Relaxed structures: HfSiO4

One point defect at a time was put into HfSiO4: O vacancy; Hf vacancy; Si-on-Hf antisite. The perfect cell has 36 atoms. Its lattice was held, and the atoms relaxed.

A neutral O vacancy in HfSiO4 (I41/amd), 36-atom cell, relaxed in r2SCAN (VASP):
35
Lattice="0 6.5558 0 6.5558 0 0 -3.2779 -3.2779 -8.9484" pbc="T T T"
O -1.207 3.283 -8.546
O 1.207 3.283 -8.546
O -1.209 -0.035 -7.887
O 1.209 -0.035 -7.887
Hf 3.278 0.011 -7.463
Si 0 3.276 -7.456
O 3.278 2.083 -7.053
O 3.278 -2.049 -7.038
O 0 -2.072 -6.373
O 0 2.065 -6.383
Hf 0 0.002 -6.007
Si 3.278 3.291 -5.968
O 2.063 0.053 -5.532
O 4.492 0.053 -5.532
O 2.066 3.285 -4.886
O 4.489 3.285 -4.886
Si 3.278 0.061 -4.45
Hf 0 3.276 -4.474
O 0 -1.217 -4.053
O 0 1.222 -4.056
O 3.278 -1.177 -3.392
O 3.278 1.242 -3.302
Si 0 0.005 -2.986
Hf 3.278 3.326 -2.99
O 1.219 3.271 -2.562
O 5.337 3.271 -2.562
O 1.217 0.009 -1.899
O 5.339 0.009 -1.899
Hf 3.278 -0.051 -1.461
Si 0 3.281 -1.488
O 3.278 4.438 -1.088
O 0 2.063 -0.416
O 0 4.5 -0.417
Si 3.278 3.071 -0.096
Hf 0 0.006 -0.001

A neutral O vacancy in HfSiO4 (I41/amd), 36-atom cell, relaxed in PBEsol (VASP):
35
Lattice="0 6.5614 0 6.5614 0 0 -3.2807 -3.2807 -8.941" pbc="T T T"
O -1.209 3.289 -8.549
O 1.209 3.289 -8.549
O -1.21 -0.037 -7.871
O 1.21 -0.037 -7.871
Hf 3.281 0.011 -7.457
Si 0 3.282 -7.449
O 3.281 2.084 -7.06
O 3.281 -2.05 -7.044
O 0 -2.072 -6.355
O 0 2.068 -6.367
Hf 0 0.003 -6.003
Si 3.281 3.293 -5.964
O 2.065 0.056 -5.539
O 4.497 0.056 -5.539
O 2.068 3.287 -4.871
O 4.494 3.287 -4.871
Hf 0 3.279 -4.47
Si 3.281 0.065 -4.446
O 0 -1.219 -4.061
O 0 1.223 -4.065
O 3.281 -1.179 -3.38
O 3.281 1.244 -3.283
Si 0 0.005 -2.984
Hf 3.281 3.33 -2.991
O 1.222 3.272 -2.571
O 5.34 3.272 -2.571
O 1.219 0.011 -1.887
O 5.343 0.011 -1.887
Hf 3.281 -0.056 -1.459
Si 0 3.284 -1.487
O 3.281 4.44 -1.094
O 0 2.065 -0.405
O 0 4.506 -0.407
Si 3.281 3.058 -0.101
Hf 0 0.008 -0.001

A neutral Hf vacancy in HfSiO4 (I41/amd), 36-atom cell, spin-polarized, relaxed in r2SCAN (VASP):
{"group": "I-4m2", "cell": {"a": 6.556, "c": 17.897}, "sites": [["Hf", "2c", 0, 0.5, 0.25], ["Hf", "4e", 0, 0, 0.334], ["Hf", "4f", 0, 0.5, 0.5826], ["O", "8i", 0, 0.1829, 0.5614], ["O", "8i", 0, 0.1856, 0.2275], ["O", "8i", 0, 0.1966, 0.8851], ["O", "8i", 0, 0.3131, 0.6908], ["O", "8i", 0, 0.315, 0.3543], ["O", "8i", 0, 0.3319, 0.0207], ["Si", "2b", 0, 0, 0.5], ["Si", "2d", 0, 0.5, 0.75], ["Si", "4e", 0, 0, 0.1676], ["Si", "4f", 0, 0.5, 0.0868]]}

A neutral Hf vacancy in HfSiO4 (I41/amd), 36-atom cell, spin-polarized, relaxed in PBEsol (VASP) (doubtful):
{"group": "I-4m2", "cell": {"a": 6.561, "c": 17.882}, "sites": [["Hf", "2c", 0, 0.5, 0.25], ["Hf", "4e", 0, 0, 0.3337], ["Hf", "4f", 0, 0.5, 0.5824], ["O", "8i", 0, 0.1836, 0.5617], ["O", "8i", 0, 0.1858, 0.2282], ["O", "8i", 0, 0.2012, 0.8838], ["O", "8i", 0, 0.3116, 0.6908], ["O", "8i", 0, 0.315, 0.3546], ["O", "8i", 0, 0.3249, 0.0204], ["Si", "2b", 0, 0, 0.5], ["Si", "2d", 0, 0.5, 0.75], ["Si", "4e", 0, 0, 0.1668], ["Si", "4f", 0, 0.5, 0.0849]]}

A neutral Si-on-Hf antisite in HfSiO4 (I41/amd), 36-atom cell, relaxed in r2SCAN (VASP):
36
Lattice="0 6.5558 0 6.5558 0 0 -3.2779 -3.2779 -8.9484" pbc="T T T"
Si 0.015 -0.011 -8.946
Si 2.864 2.937 -8.695
O -1.257 3.231 -8.598
O 1.198 3.143 -8.47
O -1.208 0.022 -7.885
O 1.21 0.005 -7.841
Hf 3.284 -0.104 -7.513
Si -0.117 3.24 -7.454
O 3.164 -2.235 -7.277
O 3.146 2.029 -7.116
O -0.031 -2.071 -6.401
O -0.059 2.054 -6.345
Si 3.225 3.253 -6.012
Hf -0.015 0.001 -5.934
O 4.457 -0.068 -5.639
O 2.05 -0.066 -5.49
O 4.466 3.302 -4.981
O 2.04 3.295 -4.908
Si 3.319 -0.015 -4.471
Hf -0.032 3.321 -4.467
O -0.11 -1.156 -4.025
O -0.092 1.262 -3.999
O 3.467 -1.219 -3.393
O 3.454 1.24 -3.446
Hf 3.299 3.288 -2.983
Si 0.055 0.052 -2.901
O 1.233 3.412 -2.57
O 5.358 3.372 -2.586
O 1.469 0.01 -2.201
O 5.587 0.056 -1.581
Hf 3.275 -0.008 -1.488
Si 0.01 3.418 -1.495
O 3.324 2.053 -1.078
O 3.329 4.474 -1.085
O 0.03 2.254 -0.41
O -0.036 4.671 -0.383

A neutral Si-on-Hf antisite in HfSiO4 (I41/amd), 36-atom cell, relaxed in PBEsol (VASP):
36
Lattice="0 6.5614 0 6.5614 0 0 -3.2807 -3.2807 -8.941" pbc="T T T"
Si 0.012 -0.01 -8.939
Si 2.896 2.971 -8.693
O -1.281 3.232 -8.608
O 1.194 3.158 -8.481
O -1.215 0.024 -7.869
O 1.206 0.007 -7.82
Hf 3.28 -0.086 -7.499
Si -0.127 3.246 -7.455
O 3.165 -2.222 -7.266
O 3.149 2.037 -7.108
O -0.04 -2.071 -6.388
O -0.064 2.058 -6.334
Si 3.225 3.264 -5.998
Hf -0.017 0.002 -5.934
O 4.462 -0.064 -5.643
O 2.053 -0.064 -5.498
O 4.469 3.305 -4.956
O 2.039 3.301 -4.884
Si 3.323 -0.015 -4.465
Hf -0.034 3.32 -4.464
O -0.108 -1.165 -4.038
O -0.091 1.256 -4.015
O 3.483 -1.223 -3.38
O 3.469 1.24 -3.428
Hf 3.3 3.289 -2.978
Si 0.063 0.044 -2.909
O 1.232 3.405 -2.573
O 5.361 3.366 -2.593
O 1.482 0.005 -2.204
O 5.597 0.049 -1.582
Hf 3.296 -0.009 -1.496
Si 0.007 3.409 -1.489
O 3.325 2.054 -1.088
O 3.332 4.48 -1.095
O 0.02 2.235 -0.395
O -0.038 4.661 -0.364
